Relaxed structures: Ta5Si3

In Ta5Si3, every Ta atom was replaced by Ti, Zr or Nb. Each began in the structure of Ta5Si3, and the atoms and the lattice relaxed within its symmetry.

Ti5Si3 (P63/mcm), relaxed in PBE (VASP):
{"group": "P6_3/mcm", "cell": {"a": 7.465, "c": 5.13}, "sites": [["Si", "6g", 0, 0.3921, 0.75], ["Ti", "4d", "1/3", "2/3", 0], ["Ti", "6g", 0, 0.2503, 0.25]]}

Nb5Si3 (P63/mcm), relaxed in PBE (VASP):
{"group": "P6_3/mcm", "cell": {"a": 7.565, "c": 5.273}, "sites": [["Nb", "4d", "1/3", "2/3", 0], ["Nb", "6g", 0, 0.2504, 0.25], ["Si", "6g", 0, 0.3929, 0.75]]}

Zr5Si3 (P63/mcm), held on the lattice of Ta5Si3, relaxed in PBE (VASP):
{"group": "P6_3/mcm", "cell": {"a": 7.525, "c": 5.275}, "sites": [["Si", "6g", 0, 0.3943, 0.75], ["Zr", "4d", "1/3", "2/3", 0], ["Zr", "6g", 0, 0.2461, 0.25]]}
